Relaxed structures: HfTi3C2N2

One point defect at a time was put into HfTi3C2N2: N vacancy (next to 2 Hf and 4 Ti); Ti vacancy (next to 2 C and 4 N); Hf vacancy. The perfect cell has 32 atoms. Its lattice was held, and the atoms relaxed.

A neutral N vacancy (next to 2 Hf and 4 Ti) in HfTi3C2N2 (Pmmm), 32-atom cell, relaxed in r2SCAN (VASP):
{"group": "Fmmm", "cell": {"a": 8.684, "b": 12.398, "c": 12.425}, "sites": [["C", "32p", 0.248, 0.1245, 0.1291], ["Hf", "8e", 0.25, 0.25, 0], ["Hf", "8g", 0.2428, 0, 0.5], ["N", "4b", 0, 0, 0.5], ["N", "8c", 0, 0.25, 0.25], ["N", "8h", 0, 0.25, 0.5], ["N", "8i", 0, 0, 0.25], ["Ti", "8d", 0.25, 0, 0.25], ["Ti", "8f", 0.25, 0.25, 0.25], ["Ti", "16m", 0, 0.1262, 0.3694], ["Ti", "16m", 0, 0.1312, 0.1358]]}

A neutral N vacancy (next to 2 Hf and 4 Ti) in HfTi3C2N2 (Pmmm), 32-atom cell, relaxed in PBEsol (VASP):
{"group": "Fmmm", "cell": {"a": 8.627, "b": 12.301, "c": 12.332}, "sites": [["C", "32p", 0.248, 0.1245, 0.1296], ["Hf", "8e", 0.25, 0.25, 0], ["Hf", "8g", 0.2435, 0, 0.5], ["N", "4b", 0, 0, 0.5], ["N", "8c", 0, 0.25, 0.25], ["N", "8h", 0, 0.2497, 0], ["N", "8i", 0, 0, 0.2498], ["Ti", "8d", 0.25, 0, 0.25], ["Ti", "8f", 0.25, 0.25, 0.25], ["Ti", "16m", 0, 0.126, 0.3699], ["Ti", "16m", 0, 0.1316, 0.136]]}

A neutral Ti vacancy (next to 2 C and 4 N) in HfTi3C2N2 (Pmmm), 32-atom cell, relaxed in r2SCAN (VASP):
{"group": "Fmm2", "cell": {"a": 8.684, "b": 12.398, "c": 12.425}, "sites": [["C", "8b", 0.25, 0.25, 0.0042], ["C", "8b", 0.25, 0.25, 0.2451], ["C", "8d", 0.2376, 0, 0.7441], ["C", "8d", 0.2495, 0, 0.0053], ["Hf", "16e", 0.2478, 0.1236, 0.3733], ["N", "8c", 0, 0.126, 0.8762], ["N", "8c", 0, 0.1261, 0.6244], ["N", "8c", 0, 0.1313, 0.1195], ["N", "8c", 0, 0.1327, 0.3842], ["Ti", "4a", 0, 0, 0.0129], ["Ti", "4a", 0, 0, 0.5025], ["Ti", "4a", 0, 0, 0.7457], ["Ti", "8c", 0, 0.2458, 0.2438], ["Ti", "8c", 0, 0.2489, 0.5017], ["Ti", "16e", 0.2475, 0.1236, 0.1262]]}

A neutral Ti vacancy (next to 2 C and 4 N) in HfTi3C2N2 (Pmmm), 32-atom cell, relaxed in PBEsol (VASP):
{"group": "Fmm2", "cell": {"a": 8.627, "b": 12.301, "c": 12.332}, "sites": [["C", "8b", 0.25, 0.25, 0.0047], ["C", "8b", 0.25, 0.25, 0.2446], ["C", "8d", 0.2386, 0, 0.7435], ["C", "8d", 0.2496, 0, 0.0057], ["Hf", "16e", 0.2481, 0.1237, 0.3734], ["N", "8c", 0, 0.1259, 0.8763], ["N", "8c", 0, 0.1261, 0.6244], ["N", "8c", 0, 0.1306, 0.1202], ["N", "8c", 0, 0.1322, 0.3836], ["Ti", "4a", 0, 0, 0.0121], ["Ti", "4a", 0, 0, 0.5023], ["Ti", "4a", 0, 0, 0.7453], ["Ti", "8c", 0, 0.246, 0.2444], ["Ti", "8c", 0, 0.2488, 0.5022], ["Ti", "16e", 0.2478, 0.1238, 0.1259]]}

A neutral Hf vacancy in HfTi3C2N2 (Pmmm), 32-atom cell, relaxed in r2SCAN (VASP):
{"group": "Fmmm", "cell": {"a": 8.684, "b": 12.398, "c": 12.425}, "sites": [["C", "16m", 0, 0.1254, 0.371], ["C", "16m", 0, 0.1267, 0.1331], ["Hf", "4b", 0, 0, 0.5], ["Hf", "8h", 0, 0.2459, 0], ["N", "8d", 0.25, 0, 0.25], ["N", "8e", 0.25, 0.25, 0], ["N", "8f", 0.25, 0.25, 0.25], ["N", "8g", 0.2464, 0, 0.5], ["Ti", "8c", 0, 0.25, 0.25], ["Ti", "8i", 0, 0, 0.2482], ["Ti", "32p", 0.2444, 0.1215, 0.1257]]}

A neutral Hf vacancy in HfTi3C2N2 (Pmmm), 32-atom cell, relaxed in PBEsol (VASP):
{"group": "Fmmm", "cell": {"a": 8.627, "b": 12.301, "c": 12.332}, "sites": [["C", "16m", 0, 0.1255, 0.3706], ["C", "16m", 0, 0.1258, 0.1328], ["Hf", "4b", 0, 0, 0.5], ["Hf", "8h", 0, 0.2457, 0], ["N", "8d", 0.25, 0, 0.25], ["N", "8e", 0.25, 0.25, 0], ["N", "8f", 0.25, 0.25, 0.25], ["N", "8g", 0.2479, 0, 0.5], ["Ti", "8c", 0, 0.25, 0.25], ["Ti", "8i", 0, 0, 0.2483], ["Ti", "32p", 0.2453, 0.1218, 0.126]]}
